Relaxed structures: Ag3BrI2

Films of Ag3BrI2 were cut with (010) or (100) faces. Each has the bulk's composition, and bare surfaces. Indices refer to the conventional cell of the ordered crystal (Imm2). On the cubic axes of the simpler crystal in which Br and I aren't told apart, (010) is of the type {110} and (100) is of the type {110}. The in-plane lattice was held at the bulk's, and all atoms relaxed.

Ag3BrI2 (Imm2), relaxed in r2SCAN:
{"group": "Imm2", "cell": {"a": 4.596, "b": 13.766, "c": 6.406}, "sites": [["Ag", "2a", 0, 0, 0.9954], ["Ag", "4d", 0, 0.3367, 0.023], ["Br", "2b", 0, 0.5, 0.2645], ["I", "4d", 0, 0.1641, 0.2636]]}

Ag3BrI2 (Imm2), relaxed in r2SCAN+D4:
{"group": "Imm2", "cell": {"a": 4.578, "b": 13.71, "c": 6.35}, "sites": [["Ag", "2a", 0, 0, 0.9942], ["Ag", "4d", 0, 0.3363, 0.0235], ["Br", "2b", 0, 0.5, 0.2642], ["I", "4d", 0, 0.1638, 0.2638]]}

The (010) surface of Ag3BrI2 (Imm2), 13.5 Å film, relaxed in r2SCAN:
12
Lattice="6.406 0 0 0 4.5965 0 0 0 24.1845" pbc="T T F"
I 1.336 2.298 6.293
Ag 0.626 0 7.7
Ag 2.885 2.298 8.58
Br 4.483 0 8.696
Ag 6.282 0 10.672
I 1.473 2.298 11.037
I 4.676 0 13.147
Ag 3.079 2.298 13.512
Br 1.28 2.298 15.489
Ag 6.088 0 15.605
Ag 3.829 2.298 16.485
I 4.539 0 17.892

The (010) surface of Ag3BrI2 (Imm2), 13.5 Å film, relaxed in PBEsol:
12
Lattice="6.3059 0 0 0 4.5051 0 0 0 24.1845" pbc="T T F"
I 1.28 2.253 6.415
Ag 0.715 0 7.886
Br 4.411 0 8.737
Ag 2.812 2.253 8.664
Ag 6.163 0 10.696
I 1.435 2.253 11.08
I 4.588 0 13.104
Ag 3.01 2.253 13.488
Br 1.258 2.253 15.447
Ag 5.965 0 15.52
Ag 3.868 2.253 16.298
I 4.433 0 17.77

The (010) surface of Ag3BrI2 (Imm2), 13.5 Å film, relaxed in r2SCAN+D4:
12
Lattice="6.3511 0 0 0 4.5777 0 0 0 24.1845" pbc="T T F"
I 1.282 2.289 6.31
Ag 0.71 0 7.799
Ag 2.85 2.289 8.582
Br 4.439 0 8.692
Ag 6.204 0 10.685
I 1.452 2.289 11.045
I 4.628 0 13.139
Ag 3.029 2.289 13.5
Br 1.264 2.289 15.492
Ag 6.026 0 15.602
Ag 3.885 2.289 16.385
I 4.458 0 17.875

The (100) surface of Ag3BrI2 (Imm2), 11.3 Å film, relaxed in r2SCAN:
30
Lattice="6.406 0 0 0 13.7662 0 0 0 22.0102" pbc="T T F"
I 1.595 4.609 6.175
I 1.595 9.157 6.175
Br 1.618 0 6.447
Ag 2.526 2.299 7.362
Ag 2.526 11.467 7.362
Ag 2.334 6.883 7.631
Ag 0.171 4.783 8.54
Ag 0.171 8.983 8.54
Ag 0.18 0 8.695
I 4.943 2.343 8.735
I 4.943 11.423 8.735
Br 4.806 6.883 8.78
Br 1.684 0 11.005
Ag 3.244 2.247 11.005
I 1.593 4.588 11.005
Ag 3.232 6.883 11.005
I 1.593 9.178 11.005
Ag 3.244 11.519 11.005
Br 4.806 6.883 13.23
Ag 0.18 0 13.315
I 4.943 2.343 13.275
I 4.943 11.423 13.275
Ag 0.171 4.783 13.47
Ag 0.171 8.983 13.47
Ag 2.334 6.883 14.38
Ag 2.526 2.299 14.648
Ag 2.526 11.467 14.648
Br 1.618 0 15.563
I 1.595 4.609 15.835
I 1.595 9.157 15.835

The (100) surface of Ag3BrI2 (Imm2), 11.3 Å film, relaxed in PBEsol:
30
Lattice="6.3059 0 0 0 13.4954 0 0 0 22.0102" pbc="T T F"
Br 1.627 0 6.442
I 1.629 4.538 6.363
I 1.629 8.958 6.363
Ag 2.472 2.218 7.492
Ag 2.472 11.278 7.492
Ag 2.166 6.748 7.96
Ag 0.097 4.68 8.614
Ag 0.097 8.816 8.614
Ag 0.3 0 8.698
I 4.897 2.249 8.767
I 4.897 11.247 8.767
Br 4.712 6.748 8.885
Br 1.693 0 11.005
Ag 3.248 2.207 11.005
I 1.555 4.435 11.005
Ag 3.033 6.748 11.005
I 1.555 9.061 11.005
Ag 3.248 11.289 11.005
Br 4.712 6.748 13.125
I 4.897 2.249 13.244
I 4.897 11.247 13.244
Ag 0.3 0 13.312
Ag 0.097 4.68 13.396
Ag 0.097 8.816 13.396
Ag 2.166 6.748 14.051
Ag 2.472 2.218 14.518
Ag 2.472 11.278 14.518
Br 1.627 0 15.568
I 1.629 4.538 15.648
I 1.629 8.958 15.648

The (100) surface of Ag3BrI2 (Imm2), 11.3 Å film, relaxed in r2SCAN+D4:
30
Lattice="6.3511 0 0 0 13.7083 0 0 0 22.0102" pbc="T T F"
I 1.61 4.598 6.188
I 1.61 9.11 6.188
Br 1.616 0 6.437
Ag 2.431 2.29 7.464
Ag 2.431 11.418 7.464
Ag 2.289 6.854 7.706
Ag 0.175 4.739 8.541
Ag 0.175 8.97 8.541
Ag 0.216 0 8.696
I 4.906 2.322 8.742
I 4.906 11.387 8.742
Br 4.788 6.854 8.786
Br 1.684 0 11.005
Ag 3.217 2.254 11.005
I 1.581 4.577 11.005
Ag 3.23 6.854 11.005
I 1.581 9.131 11.005
Ag 3.217 11.455 11.005
Br 4.788 6.854 13.224
Ag 0.216 0 13.314
I 4.906 2.322 13.268
I 4.906 11.387 13.268
Ag 0.175 4.739 13.469
Ag 0.175 8.97 13.469
Ag 2.289 6.854 14.304
Ag 2.431 2.29 14.546
Ag 2.431 11.418 14.546
Br 1.616 0 15.573
I 1.61 4.598 15.822
I 1.61 9.11 15.822
